Tetragonal ZrW4Mo5 from first principles

The starting structure is a calculated one from the Alexandria database (agm006120601).

Our DFT code relaxed the cell in r2SCAN, with our DFT code's soft PAW datasets, plane waves to 500 eV, Gaussian smearing of 0.1 eV. That geometry also served for the hybrid HSE06 (our DFT code). A copy was also relaxed with PBEsol (our DFT code) and the machine-learned potential PET-MAD-S 1.6.

Computing times, on virtual CPUs of a shared AMD EPYC server
Method | k-points | One run
r2SCAN (our DFT code) | 11×11×2 | 54 s on 1 CPU
r2SCAN (VASP) | 11×11×2 | not given
PBEsol (our DFT code) | 11×11×2 | 47 s on 1 CPU
HSE06 (our DFT code) | 10×10×2 | 54 s on 6 CPUs
PET-MAD-S 1.6 | n/a | under 1 s on 1 CPU
One run is the wall time to compute the 10-atom cell from scratch, at fixed geometry with those k-points, plus any analysis of its bands, orbitals and charges, which differs between methods.

HSE06 tends to make a metal's bands too wide and its moments too large, so a GGA is often nearer to measurement. The density of states is a broadened average over interpolated bands, and can be 20% or more from the value at the Fermi level itself.

The crystal is tetragonal, P4/mmm (No. 123), with a = 3.179 Å, c = 16.111 Å. Its sites are Zr 1a (0, 0, 0); Mo 1d (1/2, 1/2, 1/2), 2h (1/2, 1/2, 0.1122), 2h (1/2, 1/2, 0.3057); W 2g (0, 0, 0.2054), 2g (0, 0, 0.4020).

Property | r2SCAN | HSE06 | PBEsol | PET-MAD-S 1.6
Formation energy (eV/atom) | −0.016 | n/a | −0.026 | −0.009
Volume per atom (Å³) | 16.28 | n/a | 15.96 | 16.45
Bulk modulus (GPa) | n/a | n/a | 262 | 194
Density of states at E_F (states/eV per atom) | 0.51 | 0.38 | 0.57 | n/a
Shear modulus (GPa) | n/a | n/a | 118 | 89
Debye temperature from elasticity (K) | n/a | n/a | 390 | 339
Highest phonon at Γ (cm⁻¹) | n/a | n/a | 265 | 248

It has no band gap in r2SCAN. It has none in HSE06 either.

At 0 K, PBEsol finds no imaginary vibration at the zone centre.